Relaxed structures: PtSn2

Films of PtSn2 with (111) faces were cut to different thicknesses. Each has the bulk's composition, and bare surfaces. The in-plane lattice was held at the bulk's, and all atoms relaxed.

The (111) surface of PtSn2 (Fm-3m), 3.8 Å film, relaxed in PBE (GPAW):
3
Lattice="4.6277 0 0 -2.3139 4.0077 0 0 0 14.8893" pbc="T T F"
Sn 0 0 6.571
Pt 0 2.672 7.445
Sn 2.314 1.336 8.318

The (111) surface of PtSn2 (Fm-3m), 7.6 Å film, relaxed in PBE (GPAW):
6
Lattice="4.6277 0 0 -2.3139 4.0077 0 0 0 18.6678" pbc="T T F"
Sn 0 0 6.502
Pt 0 2.672 7.582
Sn 2.314 1.336 8.299
Sn 0 2.672 10.369
Pt 2.314 1.336 11.086
Sn 0 0 12.166

The (111) surface of PtSn2 (Fm-3m), 11.3 Å film, relaxed in PBE (GPAW):
9
Lattice="4.6277 0 0 -2.3139 4.0077 0 0 0 22.4463" pbc="T T F"
Sn 0 0 6.517
Pt 0 2.672 7.57
Sn 2.314 1.336 8.353
Sn 0 2.672 10.302
Pt 2.314 1.336 11.223
Sn 0 0 12.144
Sn 2.314 1.336 14.093
Pt 0 0 14.876
Sn 0 2.672 15.93

The (111) surface of PtSn2 (Fm-3m), 15.1 Å film, relaxed in PBE (GPAW):
12
Lattice="4.6277 0 0 -2.3139 4.0077 0 0 0 26.2248" pbc="T T F"
Sn 0 0 6.498
Pt 0 2.672 7.566
Sn 2.314 1.336 8.342
Sn 0 2.672 10.309
Pt 2.314 1.336 11.199
Sn 0 0 12.184
Sn 2.314 1.336 14.041
Pt 0 0 15.026
Sn 0 2.672 15.915
Sn 0 0 17.883
Pt 0 2.672 18.659
Sn 2.314 1.336 19.727
